Relaxed structures: Hf2ZrAgN

One point defect at a time was put into Hf2ZrAgN: Hf-on-Zr antisite; Ag vacancy; B interstitial. The perfect cell has 30 atoms. Its lattice was held, and the atoms relaxed.

Hf2ZrAgN (P4/mmm), relaxed in PBEsol:
{"group": "P4/mmm", "cell": {"a": 4.376, "c": 4.427}, "sites": [["Ag", "1c", 0.5, 0.5, 0], ["Hf", "2e", 0, 0.5, 0.5], ["N", "1b", 0, 0, 0.5], ["Zr", "1a", 0, 0, 0]]}

A neutral Hf-on-Zr antisite in Hf2ZrAgN (P4/mmm), 30-atom cell, relaxed in r2SCAN:
{"group": "C2/m", "cell": {"a": 12.544, "b": 8.809, "c": 9.958, "beta": 109.15}, "sites": [["Ag", "4h", 0, 0.2495, 0.5], ["Ag", "8j", 0.1657, 0.248, 0.1655], ["Hf", "2a", 0, 0, 0], ["Hf", "4f", 0.25, 0.25, 0.5], ["Hf", "4i", 0.0835, 0, 0.3337], ["Hf", "4i", 0.0837, 0.5, 0.3328], ["Hf", "4i", 0.2499, 0.5, 0.9996], ["Hf", "8j", 0.0831, 0.2501, 0.8333], ["N", "4i", 0.0819, 0, 0.8361], ["N", "4i", 0.0834, 0.5, 0.833], ["N", "4i", 0.2497, 0, 0.5008], ["Zr", "2b", 0, 0.5, 0], ["Zr", "4i", 0.166, 0.5, 0.6656], ["Zr", "4i", 0.1668, 0, 0.6687]]}

A neutral Hf-on-Zr antisite in Hf2ZrAgN (P4/mmm), 30-atom cell, relaxed in PBEsol:
{"group": "C2/m", "cell": {"a": 12.45, "b": 8.751, "c": 9.877, "beta": 109.04}, "sites": [["Ag", "4h", 0, 0.2495, 0.5], ["Ag", "8j", 0.1657, 0.2481, 0.1655], ["Hf", "2a", 0, 0, 0], ["Hf", "4f", 0.25, 0.25, 0.5], ["Hf", "4i", 0.0835, 0, 0.3337], ["Hf", "4i", 0.0836, 0.5, 0.3329], ["Hf", "4i", 0.25, 0.5, 0.9996], ["Hf", "8j", 0.0832, 0.2501, 0.8333], ["N", "4i", 0.0822, 0, 0.8355], ["N", "4i", 0.0834, 0.5, 0.833], ["N", "4i", 0.2497, 0, 0.5008], ["Zr", "2b", 0, 0.5, 0], ["Zr", "4i", 0.1661, 0.5, 0.6657], ["Zr", "4i", 0.1669, 0, 0.6685]]}

A neutral Ag vacancy in Hf2ZrAgN (P4/mmm), 30-atom cell, relaxed in r2SCAN:
{"group": "C2/m", "cell": {"a": 12.544, "b": 8.809, "c": 9.958, "beta": 109.15}, "sites": [["Ag", "2c", 0, 0, 0.5], ["Ag", "4i", 0.1634, 0.5, 0.1517], ["Ag", "4i", 0.1838, 0, 0.154], ["Hf", "4e", 0.25, 0.25, 0], ["Hf", "4i", 0.0611, 0.5, 0.8435], ["Hf", "4i", 0.0999, 0, 0.8093], ["Hf", "4i", 0.2466, 0, 0.5448], ["Hf", "8j", 0.0975, 0.222, 0.3155], ["N", "4f", 0.25, 0.25, 0.5], ["N", "8j", 0.0801, 0.2492, 0.8265], ["Zr", "4g", 0, 0.2157, 0], ["Zr", "8j", 0.14, 0.296, 0.6399]]}

A neutral Ag vacancy in Hf2ZrAgN (P4/mmm), 30-atom cell, relaxed in PBEsol:
{"group": "C2/m", "cell": {"a": 12.45, "b": 8.751, "c": 9.877, "beta": 109.04}, "sites": [["Ag", "2c", 0, 0, 0.5], ["Ag", "4i", 0.1636, 0.5, 0.1524], ["Ag", "4i", 0.1847, 0, 0.1566], ["Hf", "4e", 0.25, 0.25, 0], ["Hf", "4i", 0.0617, 0.5, 0.8446], ["Hf", "4i", 0.0999, 0, 0.8099], ["Hf", "4i", 0.2473, 0, 0.5432], ["Hf", "8j", 0.0968, 0.2233, 0.3162], ["N", "4f", 0.25, 0.25, 0.5], ["N", "8j", 0.0802, 0.2494, 0.8273], ["Zr", "4g", 0, 0.2143, 0], ["Zr", "8j", 0.1412, 0.2939, 0.641]]}

A neutral B interstitial in Hf2ZrAgN (P4/mmm), 30-atom cell, relaxed in r2SCAN:
{"group": "C2/m", "cell": {"a": 12.544, "b": 8.809, "c": 9.958, "beta": 109.15}, "sites": [["Ag", "4i", 0.0826, 0, 0.3314], ["Ag", "4i", 0.0873, 0.5, 0.3198], ["Ag", "4i", 0.2492, 0.5, 0.9996], ["B", "2d", 0, 0.5, 0.5], ["Hf", "2a", 0, 0, 0], ["Hf", "2b", 0, 0.5, 0], ["Hf", "4h", 0, 0.2488, 0.5], ["Hf", "4i", 0.1679, 0.5, 0.6686], ["Hf", "4i", 0.1686, 0, 0.6652], ["Hf", "8j", 0.1645, 0.2503, 0.1676], ["N", "4g", 0, 0.25, 0], ["N", "8j", 0.1679, 0.2486, 0.6683], ["Zr", "4f", 0.25, 0.25, 0.5], ["Zr", "8j", 0.0862, 0.2461, 0.8365]]}

A neutral B interstitial in Hf2ZrAgN (P4/mmm), 30-atom cell, relaxed in PBEsol:
{"group": "C2/m", "cell": {"a": 12.45, "b": 8.751, "c": 9.877, "beta": 109.04}, "sites": [["Ag", "4i", 0.0825, 0, 0.3313], ["Ag", "4i", 0.0862, 0.5, 0.3218], ["Ag", "4i", 0.2495, 0.5, 0.9996], ["B", "2d", 0, 0.5, 0.5], ["Hf", "2a", 0, 0, 0], ["Hf", "2b", 0, 0.5, 0], ["Hf", "4h", 0, 0.2472, 0.5], ["Hf", "4i", 0.1689, 0, 0.6656], ["Hf", "4i", 0.169, 0.5, 0.6694], ["Hf", "8j", 0.1644, 0.2509, 0.1678], ["N", "4g", 0, 0.2499, 0], ["N", "8j", 0.1678, 0.2488, 0.6681], ["Zr", "4f", 0.25, 0.25, 0.5], ["Zr", "8j", 0.0865, 0.2465, 0.8366]]}
